Relaxed structures: Sc4AgGa2In

Hydrostatic pressure was applied to Sc4AgGa2In. The atoms and the lattice relaxed at each pressure.

Sc4AgGa2In (R-3m), at 4 GPa, relaxed in r2SCAN (VASP):
{"group": "R-3m", "cell": {"a": 4.762, "c": 23.453}, "sites": [["Ag", "3a", 0, 0, 0], ["Ga", "6c", 0, 0, 0.2517], ["In", "3b", 0, 0, 0.5], ["Sc", "6c", 0, 0, 0.1223], ["Sc", "6c", 0, 0, 0.3729]]}

Sc4AgGa2In (R-3m), at 4 GPa, relaxed in PBEsol (VASP):
{"group": "R-3m", "cell": {"a": 4.716, "c": 23.217}, "sites": [["Ag", "3a", 0, 0, 0], ["Ga", "6c", 0, 0, 0.2514], ["In", "3b", 0, 0, 0.5], ["Sc", "6c", 0, 0, 0.1223], ["Sc", "6c", 0, 0, 0.3728]]}

Sc4AgGa2In (R-3m), at 8 GPa, relaxed in r2SCAN (VASP):
{"group": "R-3m", "cell": {"a": 4.703, "c": 23.154}, "sites": [["Ag", "3a", 0, 0, 0], ["Ga", "6c", 0, 0, 0.2514], ["In", "3b", 0, 0, 0.5], ["Sc", "6c", 0, 0, 0.1223], ["Sc", "6c", 0, 0, 0.3728]]}

Sc4AgGa2In (R-3m), at 8 GPa, relaxed in PBEsol (VASP):
{"group": "R-3m", "cell": {"a": 4.658, "c": 22.928}, "sites": [["Ag", "3a", 0, 0, 0], ["Ga", "6c", 0, 0, 0.251], ["In", "3b", 0, 0, 0.5], ["Sc", "6c", 0, 0, 0.1223], ["Sc", "6c", 0, 0, 0.3728]]}

Sc4AgGa2In (R-3m), at 12 GPa, relaxed in r2SCAN (VASP):
{"group": "R-3m", "cell": {"a": 4.652, "c": 22.902}, "sites": [["Ag", "3a", 0, 0, 0], ["Ga", "6c", 0, 0, 0.2511], ["In", "3b", 0, 0, 0.5], ["Sc", "6c", 0, 0, 0.1223], ["Sc", "6c", 0, 0, 0.3728]]}

Sc4AgGa2In (R-3m), at 12 GPa, relaxed in PBEsol (VASP):
{"group": "R-3m", "cell": {"a": 4.609, "c": 22.682}, "sites": [["Ag", "3a", 0, 0, 0], ["Ga", "6c", 0, 0, 0.2508], ["In", "3b", 0, 0, 0.5], ["Sc", "6c", 0, 0, 0.1223], ["Sc", "6c", 0, 0, 0.3728]]}

Sc4AgGa2In (R-3m), at 16 GPa, relaxed in r2SCAN (VASP):
{"group": "R-3m", "cell": {"a": 4.608, "c": 22.679}, "sites": [["Ag", "3a", 0, 0, 0], ["Ga", "6c", 0, 0, 0.2508], ["In", "3b", 0, 0, 0.5], ["Sc", "6c", 0, 0, 0.1223], ["Sc", "6c", 0, 0, 0.3727]]}

Sc4AgGa2In (R-3m), at 16 GPa, relaxed in PBEsol (VASP):
{"group": "R-3m", "cell": {"a": 4.566, "c": 22.466}, "sites": [["Ag", "3a", 0, 0, 0], ["Ga", "6c", 0, 0, 0.2506], ["In", "3b", 0, 0, 0.5], ["Sc", "6c", 0, 0, 0.1223], ["Sc", "6c", 0, 0, 0.3728]]}
